Relaxed structures: Zn2SSe

One point defect at a time was put into Zn2SSe: Zn-on-S antisite; Zn interstitial; H interstitial. The perfect cell has 28 atoms. Its lattice was held, and the atoms relaxed.

A neutral Zn-on-S antisite in Zn2SSe (R3m), 28-atom cell, spin-polarized, relaxed in PBE (GPAW):
{"group": "R3", "cell": {"a": 10.444, "c": 19.357}, "sites": [["S", "9b", 0.0399, 0.231, 0.6843], ["S", "9b", 0.1436, 0.7069, 0.0163], ["Se", "3a", 0, 0, 0.5179], ["Se", "9b", 0.0489, 0.2428, 0.1829], ["Se", "9b", 0.1422, 0.7138, 0.52], ["Zn", "3a", 0, 0, 0.0106], ["Zn", "3a", 0, 0, 0.1513], ["Zn", "3a", 0, 0, 0.6454], ["Zn", "9b", 0.0417, 0.2363, 0.312], ["Zn", "9b", 0.0463, 0.2336, 0.8053], ["Zn", "9b", 0.1321, 0.7188, 0.6502], ["Zn", "9b", 0.1409, 0.7093, 0.1372]]}

A neutral Zn interstitial in Zn2SSe (R3m), 28-atom cell, relaxed in PBE (GPAW):
{"group": "R3", "cell": {"a": 10.444, "c": 19.357}, "sites": [["S", "3a", 0, 0, 0.8711], ["S", "9b", 0.043, 0.2334, 0.5406], ["S", "9b", 0.1297, 0.7161, 0.8779], ["Se", "3a", 0, 0, 0.3733], ["Se", "9b", 0.0459, 0.2423, 0.0394], ["Se", "9b", 0.1434, 0.7126, 0.377], ["Zn", "3a", 0, 0, 0.1222], ["Zn", "3a", 0, 0, 0.5], ["Zn", "3a", 0, 0, 0.9889], ["Zn", "9b", 0.0445, 0.2327, 0.6618], ["Zn", "9b", 0.0474, 0.2396, 0.1738], ["Zn", "9b", 0.1386, 0.7116, 0.9973], ["Zn", "9b", 0.1491, 0.7228, 0.5047]]}

A neutral H interstitial in Zn2SSe (R3m), 28-atom cell, spin-polarized, relaxed in PBE (GPAW):
29
Lattice="-5.921 1.1395 6.4525 3.9474 4.558 6.4525 -1.9737 5.6975 -6.4525" pbc="T T T"
Zn -1.984 5.699 -6.373
S -1.896 5.729 -4.03
Se -3.928 4.547 -0.762
Se -0.026 4.568 -0.824
Se -1.975 7.991 -0.795
Zn -3.96 6.852 0.046
Zn -1.968 3.41 0.114
Zn 0.013 6.84 0.077
S 0.043 6.745 2.418
S -3.935 6.869 2.395
S -2.012 3.421 2.454
H -1.134 9.769 2.73
Zn -1.982 5.717 3.115
Zn -0.063 2.278 3.189
Zn -4.043 2.427 3.158
Zn 1.993 5.65 3.165
Zn -5.882 5.75 3.154
Zn 0.286 8.944 3.239
Zn -4.105 9.105 3.153
Se -3.969 2.286 5.618
Se -2.06 5.742 5.566
Se 1.963 5.698 5.647
Se -3.962 9.134 5.615
Zn -0.085 4.612 6.4
Zn -3.985 4.561 6.517
Zn -1.992 7.992 6.512
S -0.485 4.841 8.698
S -4.052 4.545 8.864
S -2.051 8.062 8.864
